BiSb7Te12 (R3m)

This crystal was derived from Bi2Te3 (R-3m) by replacing 87.5% of the Bi by Sb in an ordered pattern.

How was it computed?
PBE+D3(BJ): plane-wave DFT (VASP), gave the structure
PET-OMat-S+D3(BJ): machine-learned potential, relaxed for itself

Computing times, on virtual CPUs of a shared server
Method | k-points | One run
PBE+D3(BJ) (VASP) | 3×3×3 | 8.4 min on 1 CPU
HSE06 (VASP) | 2×2×2 | 5.2 min on 6 CPUs
PET-OMat-S+D3(BJ) | n/a | under 1 s on 1 CPU
One run is the wall time to compute the 20-atom cell from scratch, at fixed geometry with those k-points, plus any analysis of its bands, orbitals and charges, which differs between methods.

What does the calculation predict?
Formation energy (eV/atom): PBE+D3(BJ) gives −0.140, PET-OMat-S+D3(BJ) gives −0.139
Volume per atom (Å³): PBE+D3(BJ) gives 31.68, PET-OMat-S+D3(BJ) gives 32.20
Bulk modulus (GPa): PET-OMat-S+D3(BJ) gives 28

It has no band gap in PBE+D3(BJ).

What has been measured?
The measured lattice constant c is 30.39 Å (Wei et al., 2025; one of 2 reports; on samples of about this composition whose sites are disordered), while PBE+D3(BJ) gives 29.845 Å for the parent's cell size. The measured lattice constant a is 4.28476 Å (Groeneveld et al., 2022; on samples of about this composition whose sites are disordered), while PBE+D3(BJ) gives 4.288 Å for the parent's cell size. The measured band gap is 0.2 eV (Ma et al., 2024; on samples of about this composition whose sites are disordered), while PBE+D3(BJ) gives 0.00 eV.

What is known of its stability?
At 0 K, PET-OMat-S+D3(BJ) finds no imaginary vibration in a supercell of 80 atoms.

Where are the atoms?
Trigonal, R3m (No. 160, hexagonal axes), with a = 8.576 Å, c = 29.845 Å
Te 3a (0, 0, 0.7103), 9b (0.1701, 0.3402, 0.0425), 9b (0.3381, 0.1691, 0.1675), 3a (0, 0, 0.4996), 9b (0.0020, 0.5010, 0.2903), 3a (0, 0, 0.2885)
Sb 9b (0.1667, 0.3335, 0.2319), 3a (0, 0, 0.9015), 9b (0.0014, 0.5007, 0.1006)
Bi 3a (0, 0, 0.1016)